Relaxed structures: HfZrCoNi

Films of HfZrCoNi with (110) faces were cut to different thicknesses. Each has the bulk's composition, and bare surfaces. Indices refer to the conventional cell of the ordered crystal (Amm2). The in-plane lattice was held at the bulk's, and all atoms relaxed.

The (110) surface of HfZrCoNi (Amm2), 3.8 Å film, relaxed in r2SCAN:
12
Lattice="9.8022 0 0 0 5.1791 0 0 0 15.5205" pbc="T T F"
Zr 2.734 3.218 6.54
Ni 5.516 3.31 6.601
Co 2.215 0.745 6.727
Hf 4.839 0.669 6.653
Co 7.231 2.036 7.76
Hf 9.669 2.036 7.76
Ni 0.501 4.626 7.76
Zr 7.789 4.626 7.76
Co 2.215 3.327 8.794
Ni 5.516 0.762 8.919
Hf 4.839 3.404 8.867
Zr 2.734 0.854 8.98

The (110) surface of HfZrCoNi (Amm2), 3.8 Å film, relaxed in PBEsol:
12
Lattice="9.6497 0 0 0 5.1601 0 0 0 15.5205" pbc="T T F"
Zr 2.687 3.272 6.54
Ni 5.417 3.348 6.56
Hf 4.79 0.716 6.67
Co 2.189 0.795 6.724
Co 7.096 2.029 7.76
Hf 9.538 2.029 7.76
Ni 0.49 4.609 7.76
Zr 7.64 4.609 7.76
Co 2.189 3.262 8.796
Hf 4.79 3.342 8.85
Ni 5.417 0.709 8.96
Zr 2.687 0.786 8.981

The (110) surface of HfZrCoNi (Amm2), 5.0 Å film, relaxed in r2SCAN:
16
Lattice="9.8022 0 0 0 5.1791 0 0 0 16.7807" pbc="T T F"
Ni 5.401 3.485 6.62
Zr 2.787 3.575 6.579
Hf 4.812 0.89 6.779
Co 2.335 1.043 6.923
Ni 0.601 4.648 7.641
Zr 7.687 4.634 7.572
Hf 9.779 2.023 7.786
Co 7.064 2.055 7.882
Co 2.163 3.036 8.898
Hf 4.878 3.068 8.995
Ni 5.502 0.443 9.14
Zr 2.786 0.456 9.209
Co 7.237 4.047 9.858
Hf 9.713 4.201 10.002
Zr 7.688 1.516 10.202
Ni 0.499 1.605 10.16

The (110) surface of HfZrCoNi (Amm2), 5.0 Å film, relaxed in PBEsol:
16
Lattice="9.6497 0 0 0 5.1601 0 0 0 16.7807" pbc="T T F"
Ni 5.322 3.507 6.639
Zr 2.749 3.58 6.585
Hf 4.742 0.92 6.757
Co 2.291 1.062 6.908
Zr 7.565 4.633 7.593
Ni 0.587 4.636 7.664
Hf 9.617 2.029 7.772
Co 6.961 2.055 7.888
Co 2.137 3.016 8.893
Hf 4.792 3.043 9.008
Ni 5.412 0.436 9.117
Zr 2.74 0.438 9.187
Co 7.116 4.01 9.873
Hf 9.567 4.152 10.024
Ni 0.497 1.565 10.142
Zr 7.574 1.491 10.196

The (110) surface of HfZrCoNi (Amm2), 6.3 Å film, relaxed in r2SCAN:
20
Lattice="9.8022 0 0 0 5.1791 0 0 0 18.041" pbc="T T F"
Hf 4.846 0.992 6.621
Zr 2.747 3.609 6.558
Ni 5.405 3.587 6.626
Co 2.324 1.108 6.736
Hf 9.78 2.028 7.82
Ni 0.581 4.634 7.777
Zr 7.69 4.633 7.77
Co 7.087 2.041 7.87
Zr 2.772 0.465 9.02
Ni 5.482 0.465 9.02
Co 2.194 3.054 9.02
Hf 4.896 3.054 9.02
Co 7.087 4.067 10.171
Hf 9.78 4.08 10.221
Ni 0.581 1.475 10.264
Zr 7.69 1.475 10.271
Co 2.324 5.001 11.305
Ni 5.405 2.521 11.415
Hf 4.846 5.117 11.42
Zr 2.747 2.499 11.483

The (110) surface of HfZrCoNi (Amm2), 6.3 Å film, relaxed in PBEsol:
20
Lattice="9.6497 0 0 0 5.1601 0 0 0 18.041" pbc="T T F"
Hf 4.784 1.009 6.615
Zr 2.704 3.608 6.574
Ni 5.325 3.598 6.634
Co 2.282 1.115 6.743
Hf 9.617 2.029 7.814
Ni 0.567 4.623 7.788
Zr 7.566 4.627 7.76
Co 6.98 2.043 7.879
Zr 2.739 0.463 9.02
Ni 5.405 0.463 9.02
Co 2.157 3.043 9.02
Hf 4.812 3.043 9.02
Co 6.98 4.043 10.162
Hf 9.617 4.057 10.227
Ni 0.567 1.463 10.253
Zr 7.566 1.459 10.281
Co 2.282 4.971 11.298
Ni 5.325 2.488 11.407
Hf 4.784 5.077 11.426
Zr 2.704 2.478 11.467

The (110) surface of HfZrCoNi (Amm2), 7.6 Å film, relaxed in r2SCAN:
24
Lattice="9.8022 0 0 0 5.1791 0 0 0 19.3012" pbc="T T F"
Hf 4.844 1.013 6.608
Zr 2.781 3.68 6.621
Ni 5.391 3.607 6.656
Co 2.36 1.197 6.87
Co 7.013 1.964 7.71
Zr 7.645 4.6 7.742
Ni 0.588 4.663 7.744
Hf 0.032 2.059 7.77
Ni 5.471 0.393 9.017
Co 2.207 3.039 9.004
Hf 4.886 3.005 9.074
Zr 2.778 0.437 9.171
Zr 7.679 1.51 10.13
Hf 9.787 4.122 10.228
Ni 0.57 1.555 10.284
Co 7.109 4.088 10.297
Hf 4.933 5.067 11.531
Zr 2.744 2.527 11.559
Ni 5.489 2.464 11.557
Co 2.112 5.163 11.592
Co 7.261 0.75 12.431
Ni 0.49 3.519 12.645
Hf 9.745 0.935 12.693
Zr 7.682 3.446 12.68

The (110) surface of HfZrCoNi (Amm2), 7.6 Å film, relaxed in PBEsol:
24
Lattice="9.6497 0 0 0 5.1601 0 0 0 19.3012" pbc="T T F"
Hf 4.767 0.99 6.619
Zr 2.734 3.627 6.612
Ni 5.32 3.578 6.67
Co 2.303 1.146 6.849
Co 6.93 1.928 7.707
Ni 0.574 4.608 7.731
Hf 0.01 2.021 7.767
Zr 7.535 4.563 7.767
Ni 5.392 0.386 9.018
Co 2.172 2.998 8.973
Hf 4.807 2.986 9.075
Zr 2.735 0.41 9.154
Zr 7.56 1.53 10.147
Hf 9.632 4.115 10.226
Ni 0.567 1.554 10.283
Co 6.997 4.103 10.328
Zr 2.71 2.538 11.535
Hf 4.835 5.079 11.534
Co 2.105 0.012 11.594
Ni 5.399 2.492 11.57
Co 7.128 0.794 12.452
Ni 0.495 3.522 12.631
Hf 9.592 0.951 12.682
Zr 7.559 3.474 12.689
